Relaxed structures: In3GaAlP5

In In3GaAlP5, one Ga atom in 4 was replaced by Sb or Hg. All runs used one cell of 40 atoms, in which the atoms and the lattice relaxed.

Sb substituting for Ga in In3GaAlP5 (R3m), 1 in 4, relaxed in PBEsol (VASP):
{"group": "R3m", "cell": {"a": 8.162, "c": 49.222}, "sites": [["Al", "3a", 0, 0, 0.6026], ["Al", "9b", 0.168, 0.336, 0.9357], ["Ga", "9b", 0.0033, 0.5017, 0.9969], ["In", "3a", 0, 0, 0.2032], ["In", "3a", 0, 0, 0.3965], ["In", "3a", 0, 0, 0.8014], ["In", "9b", 0.0007, 0.5003, 0.7997], ["In", "9b", 0.0016, 0.5008, 0.2031], ["In", "9b", 0.0051, 0.5026, 0.3973], ["P", "3a", 0, 0, 0.1516], ["P", "3a", 0, 0, 0.3447], ["P", "3a", 0, 0, 0.5548], ["P", "3a", 0, 0, 0.7502], ["P", "3a", 0, 0, 0.9491], ["P", "9b", 0, 0.5, 0.949], ["P", "9b", 0.0004, 0.5002, 0.748], ["P", "9b", 0.0012, 0.5006, 0.5545], ["P", "9b", 0.0022, 0.5011, 0.1516], ["P", "9b", 0.0346, 0.5173, 0.3456], ["Sb", "3a", 0, 0, 0.0014]]}

Hg substituting for Ga in In3GaAlP5 (R3m), 1 in 4, relaxed in PBEsol (VASP):
{"group": "R3m", "cell": {"a": 8.081, "c": 49.807}, "sites": [["Al", "3a", 0, 0, 0.6029], ["Al", "9b", 0.0002, 0.5001, 0.602], ["Ga", "9b", 0.1683, 0.3366, 0.3312], ["Hg", "3a", 0, 0, 0.9975], ["In", "3a", 0, 0, 0.2014], ["In", "3a", 0, 0, 0.3961], ["In", "3a", 0, 0, 0.8012], ["In", "9b", 0.0005, 0.5002, 0.2032], ["In", "9b", 0.0047, 0.5023, 0.3968], ["In", "9b", 0.1675, 0.335, 0.1327], ["P", "3a", 0, 0, 0.1507], ["P", "3a", 0, 0, 0.3452], ["P", "3a", 0, 0, 0.5554], ["P", "3a", 0, 0, 0.7507], ["P", "3a", 0, 0, 0.9466], ["P", "9b", 0.0004, 0.5002, 0.95], ["P", "9b", 0.0023, 0.5012, 0.1523], ["P", "9b", 0.0129, 0.5065, 0.3463], ["P", "9b", 0.1668, 0.3336, 0.0819], ["P", "9b", 0.1686, 0.3372, 0.8877]]}
